Trigonal In3Al2GaO9 from first principles

This crystal was built from LaAlO3 (Pm-3m) by replacing 33.3% of the Al by Ga in an ordered pattern, then replacing La by In.

Method
The geometry is from PBE (VASP, 520 eV cutoff) under symmetry constraints. Values from the machine-learned potential MACE-MPA-0 follow a separate relaxation.

Computing times, on virtual CPUs of a shared server
Method | k-points | One run
PBE (VASP) | 7×7×5 | 2.5 min on 2 CPUs
MACE-MPA-0 | n/a | under 1 s on 1 CPU
One run is the wall time to compute the 15-atom cell from scratch, at fixed geometry with those k-points, plus any analysis of its bands, orbitals and charges, which differs between methods.

A machine-learned potential finds that this structure, once disturbed, distorts and gains at least 364 meV per atom. The density of states is a broadened average over interpolated bands, and can be 20% or more from the value at the Fermi level itself. The orbitals' densities at the program's own Fermi level add up to more than the PBE density of states. Two such values in three are over 10% too low, and some by half.

Properties
Property | Method and value
Formation energy (eV/atom) | PBE gives −1.586, MACE-MPA-0 gives −1.792
Volume per atom (Å³) | PBE gives 10.82, MACE-MPA-0 gives 11.01
Density of states within 0.4 eV of E_F (states/eV per atom) | PBE gives 0.22

It has no band gap in PBE, and the states at the Fermi level are mainly O p.

Stability
At 0 K, MACE-MPA-0 finds it unstable, with imaginary vibration at the zone centre (down to 328i cm⁻¹).

Structure
The crystal is trigonal (P-3m1). Its primitive cell in extended XYZ format, in Å:
15
Lattice="-2.6525 -3.7511 2.6525 2.6525 3.7511 2.6525 -5.4383 3.8455 0" pbc="T T T"
O -3.998 3.746 4.005
O -1.44 0.099 1.3
O -1.393 3.798 1.326
O -2.793 -1.814 2.652
O -2.719 1.923 2.652
O -2.646 5.659 2.652
O -3.998 3.746 1.3
O -1.44 0.099 4.005
O -4.045 0.047 1.326
Ga 0 0 0
Al -2.668 0.011 2.652
Al -2.77 3.834 2.652
In -5.116 1.742 2.652
In -0.322 2.103 2.652
In -2.719 1.923 0